Relaxed structures: HfTiSi2

Films of HfTiSi2 with (110) faces were cut to different thicknesses. Each has the bulk's composition, and bare surfaces. Indices refer to the conventional cell of the ordered crystal (P21/m). The in-plane lattice was held at the bulk's, and all atoms relaxed.

The (110) surface of HfTiSi2 (P21/m), 6.0 Å film, relaxed in PBE:
16
Lattice="6.7504 0 0 -0.0848 6.3439 0 0 0 18.294" pbc="T T F"
Hf 4.573 5.374 6.748
Ti 5.521 2.172 6.89
Si 3.05 1.058 7.14
Si 0.251 4.161 7.246
Si 6.697 0.155 7.863
Si 3.519 3.273 7.892
Ti 1.219 2.206 8.787
Hf 2.157 5.377 8.814
Hf 4.594 1.149 9.48
Ti 5.531 4.32 9.507
Si 0.139 0.027 10.431
Si 3.231 3.253 10.402
Si 6.5 2.365 11.048
Si 3.7 5.468 11.154
Ti 1.229 4.354 11.404
Hf 2.178 1.152 11.546

The (110) surface of HfTiSi2 (P21/m), 9.0 Å film, relaxed in PBE:
24
Lattice="6.7504 0 0 -0.0848 6.3439 0 0 0 21.3053" pbc="T T F"
Hf 4.567 5.422 6.75
Ti 5.527 2.21 6.9
Si 3.031 1.082 7.143
Si 0.251 4.198 7.245
Si 6.715 0.187 7.83
Si 3.5 3.302 7.848
Ti 1.188 2.233 8.772
Hf 2.162 5.399 8.803
Hf 4.618 1.183 9.492
Ti 5.509 4.335 9.517
Si 0.284 0.02 10.337
Si 3.06 3.243 10.289
Si 6.552 2.338 10.969
Si 3.69 5.458 11.017
Hf 2.217 1.174 11.813
Ti 1.242 4.366 11.788
Ti 5.647 0.125 12.534
Hf 4.588 3.302 12.503
Si 0.121 2.17 13.475
Si 3.25 5.4 13.457
Si 6.499 4.503 14.06
Si 3.804 1.275 14.162
Ti 1.308 0.147 14.405
Hf 2.183 3.279 14.555

The (110) surface of HfTiSi2 (P21/m), 12.0 Å film, relaxed in PBE:
32
Lattice="6.7504 0 0 -0.0848 6.3439 0 0 0 24.3166" pbc="T T F"
Hf 4.572 5.432 6.747
Ti 5.526 2.219 6.898
Si 3.03 1.095 7.143
Si 0.255 4.21 7.247
Si 6.717 0.199 7.829
Si 3.501 3.316 7.849
Ti 1.189 2.24 8.796
Hf 2.165 5.416 8.817
Hf 4.612 1.2 9.491
Ti 5.523 4.351 9.518
Si 0.274 0.029 10.342
Si 3.071 3.258 10.295
Si 6.531 2.347 10.965
Si 3.71 5.474 11.002
Hf 2.234 1.194 11.777
Ti 1.205 4.376 11.754
Hf 4.601 3.338 12.539
Ti 5.631 0.157 12.563
Si 3.041 5.402 13.314
Si 0.304 2.186 13.352
Si 3.764 1.275 14.022
Si 6.561 4.504 13.975
Ti 1.312 0.182 14.799
Hf 2.223 3.332 14.826
Ti 5.646 2.293 15.52
Hf 4.585 5.461 15.499
Si 3.335 1.217 16.467
Si 0.118 4.334 16.487
Si 6.58 0.323 17.069
Si 3.805 3.438 17.173
Ti 1.309 2.313 17.419
Hf 2.178 5.445 17.569

The (110) surface of HfTiSi2 (P21/m), 15.1 Å film, relaxed in PBE:
40
Lattice="6.7504 0 0 -0.0848 6.3439 0 0 0 27.3279" pbc="T T F"
Hf 4.571 5.44 6.748
Ti 5.526 2.225 6.896
Si 3.03 1.102 7.146
Si 0.254 4.216 7.249
Si 6.713 0.206 7.834
Si 3.503 3.323 7.852
Ti 1.188 2.25 8.796
Hf 2.165 5.424 8.815
Hf 4.613 1.21 9.493
Ti 5.522 4.361 9.52
Si 0.28 0.038 10.345
Si 3.067 3.268 10.297
Si 6.532 2.359 10.965
Si 3.709 5.488 11.003
Hf 2.235 1.205 11.791
Ti 1.204 4.383 11.777
Hf 4.599 3.354 12.536
Ti 5.643 0.163 12.56
Si 3.051 5.414 13.324
Si 0.294 2.192 13.359
Si 3.784 1.294 14.004
Si 6.541 4.516 13.969
Ti 1.277 0.201 14.768
Hf 2.236 3.354 14.792
Hf 4.601 5.503 15.537
Ti 5.632 2.325 15.55
Si 3.126 1.22 16.325
Si 0.304 4.349 16.363
Si 6.64 0.327 16.983
Si 3.768 3.44 17.031
Ti 1.313 2.347 17.808
Hf 2.223 5.498 17.835
Hf 4.67 1.284 18.513
Ti 5.647 4.458 18.532
Si 0.207 0.158 19.494
Si 3.332 3.385 19.476
Si 6.581 2.492 20.079
Si 3.805 5.606 20.182
Ti 1.309 4.483 20.432
Hf 2.264 1.268 20.58
